Relaxed structures: ScCu2InO4

One point defect at a time was put into strained ScCu2InO4: In vacancy; Cu-on-In antisite. The perfect cell has 32 atoms. Its lattice was held, and the atoms relaxed.

A neutral In vacancy in ScCu2InO4 (P-3m1), under -1% of biaxial strain in the (0001) plane, 32-atom cell, spin-polarized, relaxed in PBEsol:
{"group": "P-3m1", "cell": {"a": 6.44, "c": 11.479}, "sites": [["Cu", "2d", "1/3", "2/3", 0.2561], ["Cu", "6i", 0.1929, 0.3858, 0.7449], ["In", "3e", 0, 0.5, 0], ["O", "2d", "1/3", "2/3", 0.1001], ["O", "2d", "1/3", "2/3", 0.4135], ["O", "6i", 0.1667, 0.3333, 0.5876], ["O", "6i", 0.1797, 0.3594, 0.8972], ["Sc", "1b", 0, 0, 0.5], ["Sc", "3f", 0, 0.5, 0.5]]}

A neutral Cu-on-In antisite in ScCu2InO4 (P-3m1), under -1% of biaxial strain in the (0001) plane, 32-atom cell, spin-polarized, relaxed in PBEsol:
{"group": "P-3m1", "cell": {"a": 6.44, "c": 11.479}, "sites": [["Cu", "1a", 0, 0, 0], ["Cu", "2d", "1/3", "2/3", 0.2549], ["Cu", "6i", 0.1552, 0.3103, 0.7482], ["In", "3e", 0, 0.5, 0], ["O", "2d", "1/3", "2/3", 0.0961], ["O", "2d", "1/3", "2/3", 0.4131], ["O", "6i", 0.1592, 0.3184, 0.9063], ["O", "6i", 0.1663, 0.3326, 0.5893], ["Sc", "1b", 0, 0, 0.5], ["Sc", "3f", 0, 0.5, 0.5]]}
